Magnetic moments of Sr3NdV2O9 (P63/mmc)

The starting structure is that of Ba3LaRu2O9 (P63/mmc), with La replaced by Nd, Ru replaced by V, and Ba replaced by Sr.

Method
VASP relaxed the atoms and the lattice in PBE+U, with PBE PAW potentials (O, V_pv, Sr_sv, Nd_3), a 520 eV cutoff, Gaussian smearing of 0.05 eV, U = 3.25 eV on V d and 5×5×2 k-points along the computed cell's own vectors. r2SCAN was run once at that geometry, with no U, from the same starting spins. The spins are collinear and spin–orbit coupling is left out, so no moment has an orbital part. An atom's moment is the part within a sphere round it, so the atoms' moments needn't add up to the cell's. In a test, a search of spin orders like the one below ended with antiparallel spins for three in four known antiferromagnets, and with parallel ones for seven in eight ferromagnets.

Computing times, on virtual CPUs of a shared Intel Xeon server
Method | k-points | Work | Runs | Total CPU time
PBE+U (VASP) | 5×5×2 | 1 cell of 30 atoms, relaxed | 6 | 4.5 h
r2SCAN (VASP) | 5×5×2 | 1 cell of 30 atoms, fixed geometry | 1 | 90 min
A total includes any relaxation, mostly from another method's geometry, and further runs for band edges, spin states, other properties or references, whose cells and meshes can differ.

A machine-learned potential finds that the relaxed structure, once disturbed, distorts and gains about 27 meV per atom or more. The 4f electrons of Nd are frozen in the core, as in Nd³⁺, so no computed moment includes theirs. By Hund's rules the free ion has 3.27 μB, from spin and orbit together, and a crystal's field can lower that. The PBE+U formation energy is against the pure elements, each relaxed by the same method but with no U on V. It includes the fitted corrections of Wang et al. (2021) that the Materials Project uses: −0.687 eV for each O and −1.700 eV for each V. In a test on known compounds, such values lay typically 0.05 eV per atom from measured enthalpies, and over 0.18 in one case of ten. It doesn't show whether the crystal is stable against other compounds.

Structure
The crystal is hexagonal, P63/mmc (No. 194), with a = 5.756 Å, c = 15.185 Å. These and the sites are of the conventional cell, and the computed one has 30 atoms.

Element | Site | Position | Spin moment in PBE+U, without the 4f electrons of Nd (μB) | Spin moment in r2SCAN, without the 4f electrons of Nd (μB)
O | 6h | 0.0199, 0.5100, 1/4 | 0.01 | 0.02
O | 12k | 0.1740, 0.3480, 0.1020 | −0.01 | −0.01
V | 4f | 1/3, 2/3, 0.1628 | 0.48 | 0.44
Sr | 4f | 2/3, 1/3, 0.1305 | 0.00 | 0.00
Sr | 2b | 0, 0, 1/4 | 0.00 | 0.00
Nd | 2a | 0, 0, 0 | 0.01 | 0.01

Results
Net spin moment of the 30-atom cell, without the 4f electrons of Nd: PBE+U gives 2.00 μB, r2SCAN gives 2.00 μB
Formation energy: PBE+U gives −3.008 eV/atom
Volume: PBE+U gives 14.52 Å³ per atom

In PBE+U the state given has parallel spins, and a gap at the computed k-points. Its spins started with sizes of 3 μB on V. The crystal was first relaxed from a start with parallel spins, and two other patterns of signs were then tried at that geometry. The first state is the one given. The nearest other had antiparallel spins that cancel, and lay 2 meV per atom of V above it. So small a difference leaves the true order open. The relaxation kept the symmetry of the atoms and their starting spins. Any distortions of under 0.02 Å were then averaged out.